Relaxed structures: K16BC15

A second B atom was put on C sites at different distances from the first, in B-doped KC. All runs used one cell of 32 atoms, in which the atoms and the lattice relaxed.

K16BC15 (P2), spin-polarized, relaxed in HSE06:
{"group": "P2", "cell": {"a": 9.094, "b": 10.804, "c": 9.111, "beta": 107.07}, "sites": [["B", "1c", 0.5, 0.9369, 0], ["C", "1a", 0, 0.6892, 0], ["C", "1a", 0, 0.8054, 0], ["C", "1b", 0, 0.4433, 0.5], ["C", "1b", 0, 0.5595, 0.5], ["C", "1c", 0.5, 0.0644, 0], ["C", "1d", 0.5, 0.1956, 0.5], ["C", "1d", 0.5, 0.3117, 0.5], ["C", "2e", 0.0569, 0.252, 0.0591], ["C", "2e", 0.0578, 0.0022, 0.5582], ["C", "2e", 0.4399, 0.75, 0.4442], ["C", "2e", 0.4426, 0.4985, 0.9414], ["K", "2e", 0.0933, 0.7809, 0.3464], ["K", "2e", 0.0965, 0.47, 0.8447], ["K", "2e", 0.1525, 0.0305, 0.9038], ["K", "2e", 0.1534, 0.2229, 0.4037], ["K", "2e", 0.3402, 0.7088, 0.1057], ["K", "2e", 0.3447, 0.5292, 0.5959], ["K", "2e", 0.402, 0.9754, 0.649], ["K", "2e", 0.4031, 0.2767, 0.1547]]}

K16BC15 (P2), spin-polarized, relaxed in PBEsol:
{"group": "P2", "cell": {"a": 8.99, "b": 10.684, "c": 9.008, "beta": 107.02}, "sites": [["B", "1c", 0.5, 0.936, 0], ["C", "1a", 0, 0.6881, 0], ["C", "1a", 0, 0.8064, 0], ["C", "1b", 0, 0.4423, 0.5], ["C", "1b", 0, 0.5606, 0.5], ["C", "1c", 0.5, 0.0657, 0], ["C", "1d", 0.5, 0.1945, 0.5], ["C", "1d", 0.5, 0.3128, 0.5], ["C", "2e", 0.0581, 0.252, 0.06], ["C", "2e", 0.0588, 0.0022, 0.5593], ["C", "2e", 0.439, 0.75, 0.443], ["C", "2e", 0.4415, 0.4983, 0.9403], ["K", "2e", 0.0925, 0.7818, 0.3453], ["K", "2e", 0.0957, 0.4691, 0.8438], ["K", "2e", 0.1534, 0.0312, 0.9046], ["K", "2e", 0.1543, 0.222, 0.4045], ["K", "2e", 0.3396, 0.7085, 0.1043], ["K", "2e", 0.3439, 0.5303, 0.5952], ["K", "2e", 0.403, 0.9743, 0.65], ["K", "2e", 0.4041, 0.2773, 0.1557]]}

K16BC15 (P2), spin-polarized, relaxed in r2SCAN:
{"group": "P2", "cell": {"a": 9.081, "b": 10.773, "c": 9.097, "beta": 107.07}, "sites": [["B", "1c", 0.5, 0.9352, 0], ["C", "1a", 0, 0.689, 0], ["C", "1a", 0, 0.8057, 0], ["C", "1b", 0, 0.4434, 0.5], ["C", "1b", 0, 0.5601, 0.5], ["C", "1c", 0.5, 0.0633, 0], ["C", "1d", 0.5, 0.1956, 0.5], ["C", "1d", 0.5, 0.3123, 0.5], ["C", "2e", 0.0574, 0.2522, 0.059], ["C", "2e", 0.0579, 0.0027, 0.5585], ["C", "2e", 0.4396, 0.7503, 0.4442], ["C", "2e", 0.4424, 0.498, 0.9412], ["K", "2e", 0.0925, 0.7819, 0.3454], ["K", "2e", 0.0961, 0.4694, 0.844], ["K", "2e", 0.1527, 0.0313, 0.9042], ["K", "2e", 0.1542, 0.2227, 0.4042], ["K", "2e", 0.3396, 0.7078, 0.1054], ["K", "2e", 0.344, 0.5302, 0.5955], ["K", "2e", 0.4022, 0.9748, 0.6489], ["K", "2e", 0.4042, 0.2765, 0.1552]]}

K8BC7 (C222), close pair, spin-polarized, relaxed in HSE06:
{"group": "C222", "cell": {"a": 10.787, "b": 14.767, "c": 10.904}, "sites": [["B", "4j", 0, 0.5, 0.0712], ["C", "4e", 0.0582, 0, 0], ["C", "4f", 0.0582, 0.5, 0.5], ["C", "4i", 0, 0, 0.4424], ["C", "4k", 0.25, 0.25, 0.1968], ["C", "4k", 0.25, 0.25, 0.3119], ["C", "8l", 0.1923, 0.2444, 0.7481], ["K", "8l", 0.0259, 0.3675, 0.2908], ["K", "8l", 0.0308, 0.1228, 0.2218], ["K", "8l", 0.2196, 0.1239, 0.5293], ["K", "8l", 0.2252, 0.3702, 0.9725]]}

K8BC7 (C222), close pair, spin-polarized, relaxed in PBEsol:
{"group": "C222", "cell": {"a": 10.665, "b": 14.593, "c": 10.782}, "sites": [["B", "4j", 0, 0.5, 0.4277], ["C", "4e", 0.0593, 0.5, 0], ["C", "4f", 0.0593, 0, 0.5], ["C", "4i", 0, 0, 0.0586], ["C", "4k", 0.25, 0.25, 0.6958], ["C", "4k", 0.25, 0.25, 0.8131], ["C", "8l", 0.1912, 0.2445, 0.2483], ["K", "8l", 0.0267, 0.3675, 0.7916], ["K", "8l", 0.0319, 0.1228, 0.7207], ["K", "8l", 0.2188, 0.1238, 0.0304], ["K", "8l", 0.2237, 0.3703, 0.4717]]}

K8BC7 (C222), close pair, spin-polarized, relaxed in r2SCAN:
{"group": "C222", "cell": {"a": 10.766, "b": 14.742, "c": 10.879}, "sites": [["B", "4i", 0, 0, 0.0715], ["C", "4e", 0.0584, 0.5, 0], ["C", "4f", 0.0584, 0, 0.5], ["C", "4j", 0, 0.5, 0.4422], ["C", "4k", 0.25, 0.25, 0.6874], ["C", "4k", 0.25, 0.25, 0.803], ["C", "8l", 0.1921, 0.2556, 0.2518], ["K", "8l", 0.0263, 0.1328, 0.7082], ["K", "8l", 0.0319, 0.3773, 0.7789], ["K", "8l", 0.2192, 0.3763, 0.4698], ["K", "8l", 0.2249, 0.13, 0.0281]]}

K8BC7 (P1), middle pair, spin-polarized, relaxed in HSE06:
32
Lattice="-3.8376 3.819 -7.3463 3.8403 -3.841 -7.3593 -7.6841 -7.6663 -0.0101" pbc="T T T"
K -1.929 -1.496 -12.876
K -5.656 -6.327 -12.746
C 0.406 -0.483 -11.078
C -4.288 -4.299 -11.034
C -3.41 -3.402 -11.043
C -0.474 0.408 -10.992
K -5.445 -9.593 -9.206
K -6.235 -5.774 -9.221
K -2.378 -5.753 -9.206
K -5.273 -1.927 -9.19
K -1.504 -1.94 -9.201
K -2.386 1.888 -9.176
C -4.358 -7.183 -7.405
C -8.092 -4.271 -7.363
C -0.485 -4.305 -7.364
C 0.401 -3.416 -7.353
C -3.41 -0.466 -7.372
B -3.391 -8.162 -7.326
C -7.2 -3.387 -7.349
C -4.298 0.42 -7.333
K -5.631 -5.236 -5.634
K -5.803 -9.202 -5.538
K -1.914 -6.152 -5.491
K -1.904 -2.339 -5.529
K -5.745 -1.454 -5.502
K -1.939 1.441 -5.54
B -7.233 -7.177 -3.686
C -3.364 -4.254 -3.657
C -4.259 -3.374 -3.702
C -0.514 -0.494 -3.669
K -5.15 -5.735 -1.838
K -2.358 -1.901 -1.82

K8BC7 (P1), middle pair, spin-polarized, relaxed in PBEsol:
32
Lattice="-3.7969 3.7785 -7.2598 3.7961 -3.7967 -7.269 -7.5982 -7.5805 -0.01" pbc="T T T"
K -1.91 -1.462 -12.722
K -5.605 -6.263 -12.601
C -4.252 -4.256 -10.901
C -3.366 -3.353 -10.911
C 0.406 -0.485 -10.942
C -0.48 0.414 -10.861
K -5.37 -9.484 -9.094
K -6.179 -5.71 -9.11
K -2.367 -5.69 -9.098
K -5.204 -1.903 -9.081
K -1.476 -1.917 -9.089
K -2.373 1.874 -9.065
C -4.321 -7.092 -7.315
C -0.49 -4.265 -7.276
C -8.009 -4.231 -7.274
C 0.402 -3.37 -7.263
C -7.111 -3.341 -7.262
C -3.365 -0.467 -7.279
C -4.261 0.426 -7.25
B -3.346 -8.075 -7.24
K -5.575 -5.166 -5.558
K -5.736 -9.084 -5.471
K -1.881 -2.323 -5.462
K -1.914 1.414 -5.473
K -1.897 -6.098 -5.424
K -5.685 -1.424 -5.439
C -4.218 -3.325 -3.658
B -7.141 -7.089 -3.639
C -3.317 -4.21 -3.613
C -0.516 -0.497 -3.624
K -5.084 -5.67 -1.816
K -2.344 -1.877 -1.799

K8BC7 (P1), middle pair, spin-polarized, relaxed in r2SCAN:
32
Lattice="-3.8293 3.8092 -7.3348 3.831 -3.831 -7.3472 -7.6675 -7.6474 -0.0105" pbc="T T T"
K -1.927 -1.482 -12.859
K -5.645 -6.324 -12.724
C 0.398 -0.489 -11.06
C -4.285 -4.288 -11.012
C -3.403 -3.391 -11.029
C -0.48 0.407 -10.973
K -5.435 -9.568 -9.19
K -6.231 -5.766 -9.203
K -2.383 -5.738 -9.197
K -5.256 -1.924 -9.176
K -1.497 -1.938 -9.186
K -2.39 1.884 -9.157
C -4.344 -7.175 -7.397
C -8.075 -4.265 -7.352
C -0.491 -4.296 -7.356
C -3.405 -0.468 -7.356
B -3.373 -8.152 -7.311
C -7.181 -3.38 -7.336
C 0.397 -3.406 -7.339
C -4.294 0.42 -7.327
K -5.61 -5.219 -5.629
K -5.791 -9.176 -5.529
K -1.908 -6.141 -5.479
K -1.894 -2.335 -5.515
K -5.736 -1.442 -5.494
K -1.938 1.43 -5.535
B -7.207 -7.145 -3.681
C -3.351 -4.238 -3.654
C -4.25 -3.36 -3.695
C -0.506 -0.484 -3.661
K -5.13 -5.719 -1.836
K -2.36 -1.889 -1.822

K8BC7 (P2), far pair, spin-polarized, relaxed in HSE06:
{"group": "P2", "cell": {"a": 9.144, "b": 10.827, "c": 9.147, "beta": 107.15}, "sites": [["B", "1a", 0, 0.3156, 0], ["B", "1b", 0, 0.0586, 0.5], ["C", "1a", 0, 0.1882, 0], ["C", "1b", 0, 0.9314, 0.5], ["C", "1c", 0.5, 0.4437, 0], ["C", "1c", 0.5, 0.5597, 0], ["C", "1d", 0.5, 0.6873, 0.5], ["C", "1d", 0.5, 0.8032, 0.5], ["C", "2e", 0.0586, 0.7495, 0.0569], ["C", "2e", 0.0606, 0.5013, 0.5547], ["C", "2e", 0.4431, 0.9962, 0.9413], ["C", "2e", 0.4451, 0.2479, 0.4395], ["K", "2e", 0.0971, 0.9713, 0.8467], ["K", "2e", 0.1078, 0.2863, 0.3461], ["K", "2e", 0.1564, 0.7226, 0.4032], ["K", "2e", 0.161, 0.5423, 0.8935], ["K", "2e", 0.3472, 0.2181, 0.0929], ["K", "2e", 0.3516, 0.0232, 0.5983], ["K", "2e", 0.4036, 0.7786, 0.1549], ["K", "2e", 0.4074, 0.469, 0.6555]]}

K8BC7 (P2), far pair, spin-polarized, relaxed in PBEsol:
{"group": "P2", "cell": {"a": 9.04, "b": 10.704, "c": 9.041, "beta": 107.09}, "sites": [["B", "1a", 0, 0.6835, 0], ["B", "1c", 0.5, 0.9403, 0], ["C", "1a", 0, 0.8131, 0], ["C", "1b", 0, 0.4393, 0.5], ["C", "1b", 0, 0.5574, 0.5], ["C", "1c", 0.5, 0.0698, 0], ["C", "1d", 0.5, 0.1957, 0.5], ["C", "1d", 0.5, 0.3138, 0.5], ["C", "2e", 0.0583, 0.2503, 0.0595], ["C", "2e", 0.0595, 0.0039, 0.5582], ["C", "2e", 0.4387, 0.7521, 0.4438], ["C", "2e", 0.4441, 0.4984, 0.9384], ["K", "2e", 0.0921, 0.7826, 0.3462], ["K", "2e", 0.1052, 0.4574, 0.8385], ["K", "2e", 0.1543, 0.0292, 0.904], ["K", "2e", 0.1558, 0.2205, 0.4043], ["K", "2e", 0.3437, 0.5321, 0.592], ["K", "2e", 0.3455, 0.7132, 0.1064], ["K", "2e", 0.4026, 0.9757, 0.6494], ["K", "2e", 0.4041, 0.2781, 0.1573]]}

K8BC7 (P2), far pair, spin-polarized, relaxed in r2SCAN:
{"group": "P2", "cell": {"a": 9.131, "b": 10.789, "c": 9.134, "beta": 107.13}, "sites": [["B", "1a", 0, 0.3172, 0], ["B", "1b", 0, 0.06, 0.5], ["C", "1a", 0, 0.1892, 0], ["C", "1b", 0, 0.932, 0.5], ["C", "1c", 0.5, 0.4431, 0], ["C", "1c", 0.5, 0.5597, 0], ["C", "1d", 0.5, 0.6864, 0.5], ["C", "1d", 0.5, 0.8029, 0.5], ["C", "2e", 0.0585, 0.7497, 0.0574], ["C", "2e", 0.0609, 0.5014, 0.5548], ["C", "2e", 0.4425, 0.9955, 0.9416], ["C", "2e", 0.4452, 0.2471, 0.4392], ["K", "2e", 0.0962, 0.9713, 0.8468], ["K", "2e", 0.1079, 0.2871, 0.3464], ["K", "2e", 0.1568, 0.7225, 0.404], ["K", "2e", 0.1615, 0.5432, 0.8936], ["K", "2e", 0.3468, 0.2171, 0.0923], ["K", "2e", 0.3516, 0.0234, 0.5983], ["K", "2e", 0.4038, 0.7787, 0.1557], ["K", "2e", 0.4079, 0.4678, 0.6564]]}
